Relaxed structures: GeO2

A uniaxial stress strained GeO2 along [001]. Positive strain is tensile. The atoms and the rest of the lattice relaxed, so that the only stress is the imposed one.

GeO2 (P42/mnm), -1.5% uniaxial strain along [001], relaxed in PBE (Quantum ESPRESSO):
{"group": "P4_2/mnm", "cell": {"a": 4.493, "c": 2.85}, "sites": [["Ge", "2a", 0, 0, 0], ["O", "4f", 0.1925, 0.8075, 0.5]]}

GeO2 (P42/mnm), -3% uniaxial strain along [001], relaxed in PBE (Quantum ESPRESSO):
{"group": "P4_2/mnm", "cell": {"a": 4.519, "c": 2.807}, "sites": [["Ge", "2a", 0, 0, 0], ["O", "4f", 0.1922, 0.8078, 0.5]]}

GeO2 (P42/mnm), -4.5% uniaxial strain along [001], relaxed in PBE (Quantum ESPRESSO) (doubtful):
{"group": "P4_2/mnm", "cell": {"a": 4.548, "c": 2.763}, "sites": [["Ge", "2a", 0, 0, 0], ["O", "4f", 0.1918, 0.8082, 0.5]]}

GeO2 (P42/mnm), -4.5% uniaxial strain along [001], other dimensions held, relaxed in PBE (Quantum ESPRESSO) (doubtful):
{"group": "P4_2/mnm", "cell": {"a": 4.467, "c": 2.763}, "sites": [["Ge", "2a", 0, 0, 0], ["O", "4f", 0.1939, 0.8061, 0.5]]}
